Relaxed structures: Hf3Zr2N5

The amount of O in Hf3Zr2N5 was varied, by putting it in place of one N atom (next to 6 Hf) in cells of 30 and 10 atoms. In each cell the atoms and the lattice relaxed.

Hf3Zr2N5 (R-3m), relaxed in LAK (VASP):
{"group": "R-3m", "cell": {"a": 3.237, "c": 39.701}, "sites": [["Hf", "3b", 0, 0, 0.5], ["Hf", "6c", 0, 0, 0.1007], ["N", "3a", 0, 0, 0], ["N", "6c", 0, 0, 0.1997], ["N", "6c", 0, 0, 0.4026], ["Zr", "6c", 0, 0, 0.2999]]}

O substituting for N (next to 6 Hf) in Hf3Zr2N5 (R-3m), 6.67% O, relaxed in PBE (VASP):
30
Lattice="4.8414 -2.7952 -0.0024 4.8383 2.7897 -0.0012 -1.6187 0.9345 13.1827" pbc="T T T"
N 0.01 -0.006 0.003
N 3.218 -0.006 0.002
N 6.452 0.006 0.001
Zr 3.229 -1.864 1.326
Zr 1.612 0.93 1.328
Zr 4.839 0.929 1.327
N 1.604 -0.926 2.707
N 4.841 -0.941 2.704
N 3.232 1.863 2.705
Hf -0.005 0.003 4.003
Hf 3.227 -0.003 3.954
Hf 6.455 -0.003 3.953
N 3.239 -1.87 5.285
N 1.6 0.926 5.291
N 4.836 0.941 5.29
Hf 1.69 -0.976 6.56
Hf 4.832 -0.849 6.561
Hf 3.148 1.825 6.563
O -0.002 0.001 7.891
N 3.224 0.003 7.901
N 6.447 -0.004 7.9
Hf 3.146 -1.816 9.236
Hf 4.84 0.846 9.235
Hf 1.684 0.97 9.236
N 1.595 -0.921 10.467
N 4.837 -0.945 10.462
N 3.234 1.869 10.463
Zr -0.002 0.001 11.826
Zr 3.22 0 11.872
Zr 6.448 0.001 11.871

O substituting for N (next to 6 Hf) in Hf3Zr2N5 (R-3m), 20% O, relaxed in PBE (VASP) (doubtful):
10
Lattice="-3.2308 0 0 1.6154 -2.798 0 1.6154 0.9327 13.1567" pbc="T T T"
N 0 0 0.01
Zr 0 -1.865 1.324
N -1.615 -0.933 2.695
Hf 0 0 3.974
N 0 -1.865 5.283
Hf -1.615 -0.933 6.499
O 0 0 7.887
Hf 0 -1.865 9.273
N 1.615 -0.933 10.434
Zr 0 0 11.826

O substituting for N (next to 6 Hf) in Hf3Zr2N5 (R-3m), 20% O, relaxed in LAK (VASP):
10
Lattice="-3.245 0 0 1.6225 -2.8103 0 1.6225 0.9368 13.234" pbc="T T T"
N 0 0 0.02
Zr 0 -1.874 1.333
N -1.623 -0.937 2.731
Hf 0 0 4.01
N 0 -1.874 5.309
Hf -1.623 -0.937 6.519
O 0 0 7.937
Hf 0 -1.874 9.34
N 1.623 -0.937 10.464
Zr 0 0 11.889
